Relaxed structures: MoSSe

Sheets with different numbers of (0001) layers were taken from layered MoSSe, stacked as in the bulk. Indices refer to the conventional cell of the ordered crystal (R3m). Each sheet stands free in vacuum, and its atoms and in-plane lattice relaxed.

A sheet of MoSSe (R3m), 2 layers, relaxed in PBE+D3(BJ) (VASP):
6
Lattice="3.216 0 0 -1.608 2.7851 0 0 0 22.39" pbc="T T F"
S 1.608 0.928 6.463
Mo 0 0 7.996
Se 1.608 0.928 9.705
S 0 1.857 12.683
Mo 1.608 0.928 14.214
Se 0 1.857 15.926

A sheet of MoSSe (R3m), 4 layers, relaxed in PBE+D3(BJ) (VASP):
12
Lattice="3.216 0 0 -1.608 2.7851 0 0 0 34.6971" pbc="T T F"
S 1.608 0.928 6.417
Mo 0 0 7.95
Se 1.608 0.928 9.658
S 0 1.857 12.62
Mo 1.608 0.928 14.149
Se 0 1.857 15.858
S 0 0 18.83
Mo 0 1.857 20.36
Se 0 0 22.068
S 1.608 0.928 25.044
Mo 0 0 26.575
Se 1.608 0.928 28.288
